Relaxed structures: TaNbO4

In TaNbO4 at 4 GPa, every Ta atom was replaced by V, Mo or W. Each began in the structure of TaNbO4, and the atoms and the lattice relaxed at 4 GPa within its symmetry.

VNbO4 (Cmmm), at 4 GPa, spin-polarized, relaxed in PBE (VASP):
{"group": "Cmmm", "cell": {"a": 6.586, "b": 6.68, "c": 2.985}, "sites": [["Nb", "2a", 0, 0, 0], ["O", "4g", 0.1972, 0.5, 0], ["O", "4j", 0, 0.2011, 0.5], ["V", "2c", 0, 0.5, 0.5]]}

MoNbO4 (Cmmm), at 4 GPa, relaxed in PBE (VASP):
{"group": "Cmmm", "cell": {"a": 6.956, "b": 6.991, "c": 2.813}, "sites": [["Mo", "2c", 0, 0.5, 0.5], ["Nb", "2a", 0, 0, 0], ["O", "4h", 0.2158, 0, 0.5], ["O", "4i", 0, 0.2884, 0]]}

WNbO4 (Cmmm), at 4 GPa, relaxed in PBE (VASP):
{"group": "Cmmm", "cell": {"a": 7.011, "b": 7.065, "c": 2.781}, "sites": [["Nb", "2a", 0, 0, 0], ["O", "4h", 0.2203, 0, 0.5], ["O", "4i", 0, 0.2879, 0], ["W", "2c", 0, 0.5, 0.5]]}
